Monoclinic TaMoPt4Si6 from first principles

The starting structure is that of MoPt2Si3 (Pmc2_1), with 1/2 of the Mo replaced by Ta in one ordered arrangement.

Method
We optimised the atoms and lattice with plane-wave PBE in VASP, keeping the symmetry. For comparison we relaxed it with the machine-learned potential MACE-MPA-0.

Computing times, on virtual CPUs of a shared server
Method | k-points | One run
PBE (VASP) | 6×9×3 | 2.5 min on 2 CPUs
r2SCAN (VASP) | 6×9×3 | 3 min on 4 CPUs
MACE-MPA-0 | n/a | under 1 s on 1 CPU
One run is the wall time to compute the 12-atom cell from scratch, at fixed geometry with those k-points, plus any analysis of its bands, orbitals and charges, which differs between methods.

The density of states is a broadened average over interpolated bands, and can be 20% or more from the value at the Fermi level itself.

Structure
The crystal is monoclinic (Pm). Its primitive cell in POSCAR format:
TaMoPt4Si6
1.0
-0.013 0 -5.5316
0 3.5544 0
9.2914 0 0.0003
Si Mo Ta Pt
6 1 1 4
Direct
0.1763 0.5 0.4293
0.1826 0.5 0.7815
0.3439 0 0.1253
0.663 0.5 0.5649
0.6864 0.5 0.2231
0.8471 0 0.8763
0.5007 0 0.394
0.0018 0 0.6021
0.9992 0 0.284
0.0004 0.5 0.0331
0.5002 0 0.7157
0.501 0.5 0.9706

Properties
Property | Method and value
Formation energy (eV/atom) | PBE gives −0.626, MACE-MPA-0 gives −0.615
Volume per atom (Å³) | PBE gives 15.22, MACE-MPA-0 gives 15.07
Bulk modulus (GPa) | MACE-MPA-0 gives 193
Density of states within 0.4 eV of E_F (states/eV per atom) | PBE gives 0.23

It has no band gap in PBE.

Stability
At 0 K, MACE-MPA-0 finds no imaginary vibration in a supercell of 24 atoms.